Trigonal CaAg4Bi2 from first principles

The starting structure is that of SrAg4Sb2 (R-3m), with Sr replaced by Ca and Sb replaced by Bi.

We optimised the atoms and lattice with plane-wave PBE, keeping the symmetry. For comparison we relaxed it with the machine-learned potential MACE-MPA-0.

Computing times, on virtual CPUs of a shared Intel Xeon (Granite Rapids) server
Method | k-points | One run
PBE | 9×9×9 | 68 s on 2 CPUs
MACE-MPA-0 | n/a | under 1 s on 1 CPU
One run is the wall time to compute the 7-atom cell from scratch, at fixed geometry with those k-points, plus any analysis of its bands, orbitals and charges, which differs between methods.

The density of states is a broadened average over interpolated bands, and can be 20% or more from the value at the Fermi level itself.

The crystal is trigonal (R-3m). Its primitive cell in extended XYZ format, in Å:
7
Lattice="-4.8596 0 0 2.4298 -4.2086 0 2.4298 1.4028 8.1564" pbc="T T T"
Ca 0 0 0
Ag 0 -2.806 4.68
Ag 0 0 3.476
Ag 2.43 -1.403 5.576
Ag -2.43 -1.403 2.581
Bi 0 -2.806 1.71
Bi 0 0 6.446

Property | Method and value
Formation energy (eV/atom) | PBE gives −0.188, MACE-MPA-0 gives −0.182
Volume per atom (Å³) | PBE gives 23.83, MACE-MPA-0 gives 23.78
Density of states at E_F (states/eV per atom) | PBE gives 0.18
Highest phonon at Γ (cm⁻¹) | PBE gives 145, MACE-MPA-0 gives 136

It has no band gap in PBE.

At 0 K, PBE finds almost no stiffness against one strain.